Relaxed structures: Y2LuScO6

In Y2LuScO6, one Y atom in 8 (site 2 of 2) was replaced by Mg or Sr. All runs used one cell of 40 atoms, in which the atoms and the lattice relaxed.

Y2LuScO6 (P3m1), relaxed in PBE (VASP):
{"group": "P3m1", "cell": {"a": 3.584, "c": 11.576}, "sites": [["Lu", "1c", "2/3", "1/3", 0.1307], ["O", "1a", 0, 0, 0.1845], ["O", "1a", 0, 0, 0.6738], ["O", "1b", "1/3", "2/3", 0.0114], ["O", "1b", "1/3", "2/3", 0.4906], ["O", "1c", "2/3", "1/3", 0.3273], ["O", "1c", "2/3", "1/3", 0.8245], ["Sc", "1a", 0, 0, 0.3672], ["Y", "1a", 0, 0, 0.8767], ["Y", "1c", "2/3", "1/3", 0.6132]]}

Mg substituting for Y (site 2 of 2) in Y2LuScO6 (P3m1), 1 in 8, relaxed in PBE (VASP):
{"group": "P3m1", "cell": {"a": 7.151, "c": 11.609}, "sites": [["Lu", "1a", 0, 0, 0.1299], ["Lu", "3d", 0.5011, 0.0022, 0.1318], ["Mg", "1a", 0, 0, 0.6542], ["O", "1a", 0, 0, 0.3305], ["O", "1a", 0, 0, 0.8349], ["O", "1b", "1/3", "2/3", 0.0088], ["O", "1b", "1/3", "2/3", 0.4973], ["O", "1c", "2/3", "1/3", 0.1886], ["O", "1c", "2/3", "1/3", 0.6778], ["O", "3d", 0.0039, 0.502, 0.8211], ["O", "3d", 0.0155, 0.5077, 0.3238], ["O", "3d", 0.1576, 0.3151, 0.6684], ["O", "3d", 0.1646, 0.3291, 0.1816], ["O", "3d", 0.3416, 0.1708, 0.0094], ["O", "3d", 0.3711, 0.1855, 0.4814], ["Sc", "1c", "2/3", "1/3", 0.3752], ["Sc", "3d", 0.1667, 0.3333, 0.3679], ["Y", "1c", "2/3", "1/3", 0.8759], ["Y", "3d", 0.168, 0.3359, 0.8779], ["Y", "3d", 0.5003, 0.0007, 0.6125]]}

Sr substituting for Y (site 2 of 2) in Y2LuScO6 (P3m1), 1 in 8, relaxed in PBE (VASP):
{"group": "P3m1", "cell": {"a": 7.223, "c": 11.626}, "sites": [["Lu", "1a", 0, 0, 0.129], ["Lu", "3d", 0.5018, 0.0035, 0.1296], ["O", "1a", 0, 0, 0.3375], ["O", "1a", 0, 0, 0.836], ["O", "1b", "1/3", "2/3", 0.0116], ["O", "1b", "1/3", "2/3", 0.4848], ["O", "1c", "2/3", "1/3", 0.1873], ["O", "1c", "2/3", "1/3", 0.6819], ["O", "3d", 0.0099, 0.505, 0.3215], ["O", "3d", 0.1644, 0.3287, 0.1817], ["O", "3d", 0.1737, 0.3475, 0.6765], ["O", "3d", 0.34, 0.17, 0.014], ["O", "3d", 0.3732, 0.1866, 0.4873], ["O", "3d", 0.5012, 0.0024, 0.829], ["Sc", "1c", "2/3", "1/3", 0.3761], ["Sc", "3d", 0.1718, 0.3437, 0.3614], ["Sr", "1a", 0, 0, 0.5967], ["Y", "1c", "2/3", "1/3", 0.8816], ["Y", "3d", 0.1675, 0.335, 0.8753], ["Y", "3d", 0.5016, 0.0031, 0.6161]]}
